Relaxed structures: Cs2Pb2Cl3Br3

In Cs2Pb2Cl3Br3, every Cl atom was replaced by H, F or I. Each began in the structure of Cs2Pb2Cl3Br3, and the atoms and the lattice relaxed within its symmetry.

Cs2Pb2I3Br3 (Pmm2), unstable to distortion according to a learned potential, relaxed in PBEsol (VASP):
{"group": "Pmm2", "cell": {"a": 6.067, "b": 8.541, "c": 8.646}, "sites": [["Br", "1b", 0, 0.5, 0.0279], ["Br", "2h", 0.5, 0.2649, 0.269], ["Cs", "1a", 0, 0, 0.9857], ["Cs", "1b", 0, 0.5, 0.4509], ["I", "1a", 0, 0, 0.4564], ["I", "2h", 0.5, 0.2417, 0.7643], ["Pb", "1c", 0.5, 0, 0.4908], ["Pb", "1d", 0.5, 0.5, 0.0217]]}
